Relaxed structures: InVO4

Biaxial strain was applied to InVO4 in the (100) plane. Positive strain is tensile. The atoms and the rest of the lattice relaxed, so that the only stress is the imposed one.

InVO4 (P2/c), relaxed in r2SCAN+SOC:
{"group": "P2/c", "cell": {"a": 4.737, "b": 5.631, "c": 4.941, "beta": 92.14}, "sites": [["In", "2e", 0, 0.2005, 0.75], ["O", "4g", 0.2515, 0.1236, 0.111], ["O", "4g", 0.2897, 0.4032, 0.5441], ["V", "2f", 0.5, 0.319, 0.25]]}

InVO4 (P2/c), -1.5% biaxial strain in the (100) plane, relaxed in r2SCAN:
{"group": "P2/c", "cell": {"a": 4.805, "b": 5.547, "c": 4.868, "beta": 92.41}, "sites": [["In", "2e", 0, 0.2058, 0.75], ["O", "4g", 0.2518, 0.1198, 0.1106], ["O", "4g", 0.2901, 0.4055, 0.543], ["V", "2f", 0.5, 0.3159, 0.25]]}

InVO4 (P2/c), -1.5% biaxial strain in the (100) plane, relaxed in PBEsol:
{"group": "P2/c", "cell": {"a": 4.804, "b": 5.547, "c": 4.857, "beta": 92.34}, "sites": [["In", "2e", 0, 0.2055, 0.75], ["O", "4g", 0.2511, 0.1198, 0.112], ["O", "4g", 0.2915, 0.4064, 0.545], ["V", "2f", 0.5, 0.3167, 0.25]]}

InVO4 (P2/c), -1.5% biaxial strain in the (100) plane, relaxed in r2SCAN+SOC:
{"group": "P2/c", "cell": {"a": 4.805, "b": 5.547, "c": 4.867, "beta": 92.41}, "sites": [["In", "2e", 0, 0.2058, 0.75], ["O", "4g", 0.2518, 0.1198, 0.1106], ["O", "4g", 0.2902, 0.4054, 0.5431], ["V", "2f", 0.5, 0.3159, 0.25]]}

InVO4 (P2/c), -0.75% biaxial strain in the (100) plane, relaxed in r2SCAN:
{"group": "P2/c", "cell": {"a": 4.771, "b": 5.589, "c": 4.905, "beta": 92.28}, "sites": [["In", "2e", 0, 0.2031, 0.75], ["O", "4g", 0.2516, 0.1217, 0.1108], ["O", "4g", 0.2899, 0.4044, 0.5436], ["V", "2f", 0.5, 0.3175, 0.25]]}

InVO4 (P2/c), -0.75% biaxial strain in the (100) plane, relaxed in PBEsol:
{"group": "P2/c", "cell": {"a": 4.769, "b": 5.59, "c": 4.894, "beta": 92.21}, "sites": [["In", "2e", 0, 0.2027, 0.75], ["O", "4g", 0.251, 0.1218, 0.1122], ["O", "4g", 0.2912, 0.4053, 0.5456], ["V", "2f", 0.5, 0.3185, 0.25]]}

InVO4 (P2/c), -0.75% biaxial strain in the (100) plane, relaxed in r2SCAN+SOC:
{"group": "P2/c", "cell": {"a": 4.771, "b": 5.589, "c": 4.904, "beta": 92.27}, "sites": [["In", "2e", 0, 0.2031, 0.75], ["O", "4g", 0.2516, 0.1217, 0.1108], ["O", "4g", 0.2899, 0.4043, 0.5437], ["V", "2f", 0.5, 0.3175, 0.25]]}

InVO4 (P2/c), +0.75% biaxial strain in the (100) plane, relaxed in r2SCAN:
{"group": "P2/c", "cell": {"a": 4.704, "b": 5.674, "c": 4.979, "beta": 92.02}, "sites": [["In", "2e", 0, 0.1981, 0.75], ["O", "4g", 0.2513, 0.1253, 0.1111], ["O", "4g", 0.2894, 0.4021, 0.5443], ["V", "2f", 0.5, 0.3204, 0.25]]}

InVO4 (P2/c), +0.75% biaxial strain in the (100) plane, relaxed in PBEsol:
{"group": "P2/c", "cell": {"a": 4.699, "b": 5.674, "c": 4.968, "beta": 91.98}, "sites": [["In", "2e", 0, 0.1976, 0.75], ["O", "4g", 0.2507, 0.1255, 0.1124], ["O", "4g", 0.2906, 0.4032, 0.5464], ["V", "2f", 0.5, 0.3218, 0.25]]}

InVO4 (P2/c), +0.75% biaxial strain in the (100) plane, relaxed in r2SCAN+SOC:
{"group": "P2/c", "cell": {"a": 4.703, "b": 5.674, "c": 4.978, "beta": 92.02}, "sites": [["In", "2e", 0, 0.1981, 0.75], ["O", "4g", 0.2513, 0.1253, 0.1111], ["O", "4g", 0.2894, 0.4021, 0.5444], ["V", "2f", 0.5, 0.3204, 0.25]]}

InVO4 (P2/c), +1.5% biaxial strain in the (100) plane, relaxed in r2SCAN:
{"group": "P2/c", "cell": {"a": 4.67, "b": 5.716, "c": 5.016, "beta": 91.91}, "sites": [["In", "2e", 0, 0.1959, 0.75], ["O", "4g", 0.2512, 0.1269, 0.1111], ["O", "4g", 0.2891, 0.401, 0.5445], ["V", "2f", 0.5, 0.3215, 0.25]]}

InVO4 (P2/c), +1.5% biaxial strain in the (100) plane, relaxed in PBEsol:
{"group": "P2/c", "cell": {"a": 4.664, "b": 5.716, "c": 5.005, "beta": 91.87}, "sites": [["In", "2e", 0, 0.1953, 0.75], ["O", "4g", 0.2505, 0.1272, 0.1125], ["O", "4g", 0.2903, 0.4022, 0.5466], ["V", "2f", 0.5, 0.3231, 0.25]]}

InVO4 (P2/c), +1.5% biaxial strain in the (100) plane, relaxed in r2SCAN+SOC:
{"group": "P2/c", "cell": {"a": 4.669, "b": 5.716, "c": 5.016, "beta": 91.9}, "sites": [["In", "2e", 0, 0.1958, 0.75], ["O", "4g", 0.2512, 0.1269, 0.1111], ["O", "4g", 0.2891, 0.401, 0.5446], ["V", "2f", 0.5, 0.3215, 0.25]]}

InVO4 (P2/c), +1.5% biaxial strain in the (100) plane, other dimensions held, relaxed in r2SCAN:
{"group": "P2/c", "cell": {"a": 4.738, "b": 5.716, "c": 5.016, "beta": 92.18}, "sites": [["In", "2e", 0, 0.1989, 0.75], ["O", "4g", 0.2513, 0.1276, 0.111], ["O", "4g", 0.2911, 0.4003, 0.5443], ["V", "2f", 0.5, 0.3206, 0.25]]}

InVO4 (P2/c), +1.5% biaxial strain in the (100) plane, other dimensions held, relaxed in PBEsol:
{"group": "P2/c", "cell": {"a": 4.734, "b": 5.716, "c": 5.005, "beta": 92.12}, "sites": [["In", "2e", 0, 0.1981, 0.75], ["O", "4g", 0.2505, 0.128, 0.1125], ["O", "4g", 0.2925, 0.4013, 0.5465], ["V", "2f", 0.5, 0.3221, 0.25]]}

InVO4 (P2/c), +1.5% biaxial strain in the (100) plane, other dimensions held, relaxed in r2SCAN+SOC:
{"group": "P2/c", "cell": {"a": 4.737, "b": 5.716, "c": 5.016, "beta": 92.17}, "sites": [["In", "2e", 0, 0.1989, 0.75], ["O", "4g", 0.2513, 0.1276, 0.111], ["O", "4g", 0.2911, 0.4003, 0.5443], ["V", "2f", 0.5, 0.3205, 0.25]]}
